Crystal record: La2CoO4 (Cmmm)

La2CoO4 was derived from La2NiO4 (I4/mmm) by replacing Ni by Co.

Method
Structure relaxed by PBEsol in the program VASP. Relaxed separately: the machine-learned potential MACE-MPA-0.

Computing times, on virtual CPUs of a shared server
Method | k-points | One run
PBEsol (VASP) | 6×6×6 | 4 min on 16 CPUs
MACE-MPA-0 | n/a | under 1 s on 1 CPU
One run is the wall time to compute the 14-atom cell from scratch, at fixed geometry with those k-points, plus any analysis of its bands, orbitals and charges, which differs between methods.

To within 0.02 Å, the relaxed crystal has the higher symmetry I4/mmm. A machine-learned potential finds that this structure, once disturbed, distorts and gains at least 17 meV per atom. In a test of crystals so near a higher symmetry, about one in twenty had stopped over 1 meV per atom short of its minimum. PBEsol often misses the gap of magnetic compounds like this one. Bulk La2CoO4 was computed with one antiparallel order, which can lower its symmetry. At its relaxed geometry under PBEsol, the parallel order ends about 110 meV per magnetic atom lower, so the moment, gap and stability given are not the ground state's.

Structure
The crystal is orthorhombic, Cmmm (No. 65), with a = 5.313 Å, b = 12.698 Å, c = 5.312 Å. Its sites are O 4i (0, 0.1779, 0), 8o (0.250, 0, 0.250), 4j (0, 0.3222, 1/2); Co 2a (0, 0, 0), 2c (0, 1/2, 1/2); La 4i (0, 0.3631, 0), 4j (0, 0.1369, 1/2). Co has 6 O at 1.88 to 2.26 Å.

Stability
At 0 K, MACE-MPA-0 finds it unstable, with imaginary vibration at the zone centre (down to 112i cm⁻¹).

Properties
Property | PBEsol | MACE-MPA-0
Formation energy (eV/atom) | −2.715 | n/a
Volume per atom (Å³) | 12.80 | 13.76
Bulk modulus (GPa) | n/a | 132

It has no band gap in PBEsol.